Relaxed structures: GeSi2N4

Films of GeSi2N4 with (010) faces were cut to different thicknesses. Each has the bulk's composition, and bare surfaces. Indices refer to the conventional cell of the ordered crystal (P21/m). On the hexagonal axes of the simpler crystal in which Si and Ge aren't told apart, (010) is of the type {0001}. The in-plane lattice was held at the bulk's, and all atoms relaxed.

The (010) surface of GeSi2N4 (P21/m), 4.4 Å film, relaxed in PBEsol (VASP):
21
Lattice="7.7724 -0.0002 0 -3.8291 6.7285 0 0 0 15.9648" pbc="T T F"
N 3.842 2.289 6.147
N -2.406 4.835 6.401
N 0.875 2.21 6.495
N 1.532 6.269 6.453
Ge 5.378 1.252 6.584
Si 2.338 1.548 6.684
Si 4.02 3.965 6.655
N 2.696 0.447 7.982
N 6.185 2.18 7.982
Si 0.134 2.706 7.982
N 2.926 4.257 7.982
N 0.091 4.46 7.982
Ge -1.57 5.285 7.982
Si 1.544 5.422 7.982
Si 2.338 1.548 9.281
Si 4.02 3.965 9.31
Ge 5.378 1.252 9.381
N 0.875 2.21 9.47
N 1.532 6.269 9.512
N -2.406 4.835 9.564
N 3.842 2.289 9.818

The (010) surface of GeSi2N4 (P21/m), 5.9 Å film, relaxed in PBEsol (VASP):
28
Lattice="7.7724 -0.0002 0 -3.8291 6.7285 0 0 0 17.4473" pbc="T T F"
N 3.841 2.275 6.247
N -2.419 4.67 6.351
N 1.39 6.358 6.432
N 1.007 2.269 6.465
Ge 5.384 1.318 6.68
Si 2.388 1.5 6.792
Si 3.962 3.932 6.76
Ge -1.57 5.238 7.817
Si 0.194 2.717 7.865
Si 1.505 5.466 7.871
N 2.507 0.344 8.03
N 6.364 2.042 8.012
N 2.935 4.449 8.017
N 0.094 4.451 7.987
N 1.009 2.28 9.43
N -2.421 4.687 9.436
N 1.436 6.384 9.417
N 3.85 2.277 9.461
Si 2.438 1.262 9.576
Ge 5.513 1.491 9.631
Si 3.75 4.011 9.582
Si -0.019 2.797 10.687
Si 1.555 5.228 10.655
Ge -1.441 5.41 10.767
N 2.553 0.37 11.015
N 2.936 4.459 10.983
N 6.363 2.058 11.096
N 0.102 4.453 11.2

The (010) surface of GeSi2N4 (P21/m), 7.4 Å film, relaxed in PBEsol (VASP):
35
Lattice="7.7724 -0.0002 0 -3.8291 6.7285 0 0 0 18.9297" pbc="T T F"
N 3.841 2.278 6.206
N -2.438 4.699 6.368
N 1.009 2.248 6.501
N 1.401 6.373 6.467
Ge 5.411 1.341 6.605
Si 3.942 3.942 6.713
Si 2.399 1.475 6.754
Si 0.226 2.732 7.922
Ge -1.582 5.2 7.872
Si 1.488 5.485 7.931
N 2.57 0.318 7.995
N 6.349 2.129 7.952
N 2.888 4.411 7.981
N 0.096 4.46 7.955
Si 2.419 1.247 9.465
Ge 5.528 1.482 9.465
N 0.952 2.19 9.465
N 3.842 2.28 9.465
Si 3.739 4.027 9.465
N -2.494 4.806 9.465
N 1.58 6.375 9.465
N 2.57 0.318 10.935
N 2.888 4.411 10.948
N 6.349 2.129 10.977
Si 0.226 2.732 11.007
N 0.096 4.46 10.975
Si 1.488 5.485 10.999
Ge -1.582 5.2 11.057
Si 2.399 1.475 12.176
Si 3.942 3.942 12.217
Ge 5.411 1.341 12.324
N 1.009 2.248 12.429
N 1.401 6.373 12.462
N -2.438 4.699 12.562
N 3.841 2.278 12.724
